Monoclinic SnHg5S6 from first principles

SnHg5S6 was built from SnGe5Te6 (P2/m; itself made from GeTe by substitution) by replacing Te by S, then replacing Ge by Hg.

Method
The geometry is from r2SCAN (VASP, 500 eV cutoff) under symmetry constraints. Values from PBEsol (VASP) and the machine-learned potential PET-OMat-S follow a separate relaxation.

Computing times, on virtual CPUs of a shared AMD EPYC server
Method | k-points | One run
r2SCAN (VASP) | 5×8×3 | not given
r2SCAN (GPAW) | 5×8×3 | 6.5 min on 8 CPUs
PBEsol (VASP) | 5×8×3 | not given
LAK (VASP) | 5×8×3 | not given
mBEEF (VASP) | 5×8×3 | not given
HSE06 (VASP) | 3×4×2 | not given
PET-OMat-S | n/a | under 1 s on 1 CPU
One run is the wall time to compute the 12-atom cell from scratch, at fixed geometry with those k-points, plus any analysis of its bands, orbitals and charges, which differs between methods.

A machine-learned potential finds that this structure, once disturbed, distorts and gains at least 80 meV per atom. The formation energy's elemental references include the S8 molecule. The density of states is a broadened average over interpolated bands, and can be 20% or more from the value at the Fermi level itself.

Properties
Method | Formation energy (eV/atom) | Volume per atom (Å³) | Bulk modulus (GPa) | Density of states within 0.4 eV of E_F (states/eV per atom)
r2SCAN | −0.152 | 21.44 | n/a | 0.19
PBEsol | −0.162 | 20.72 | n/a | 0.22
PET-OMat-S | −0.061 | 22.57 | 38 | n/a

It has no band gap in r2SCAN, and the states at the Fermi level are mainly S p and Hg s. In GPAW, r2SCAN gives a formation energy of −0.212 eV/atom.

Stability
At 0 K, PET-OMat-S finds it unstable, with imaginary vibration at the zone centre (down to 164i cm⁻¹).

Structure
{"space_group": "P2/m (No. 10)", "abc_angstrom": [6.816, 3.923, 9.622], "angles": [90, 90.02, 90], "sites": [["Hg", "2m", 0.3343, 0, 0.3389], ["Hg", "1e", 0.5, 0.5, 0], ["Hg", "2n", 0.1684, 0.5, 0.6625], ["Sn", "1a", 0, 0, 0], ["S", "2m", 0.6752, 0, 0.1613], ["S", "1h", 0.5, 0.5, 0.5], ["S", "1c", 0, 0, 0.5], ["S", "2n", 0.1598, 0.5, 0.159]]}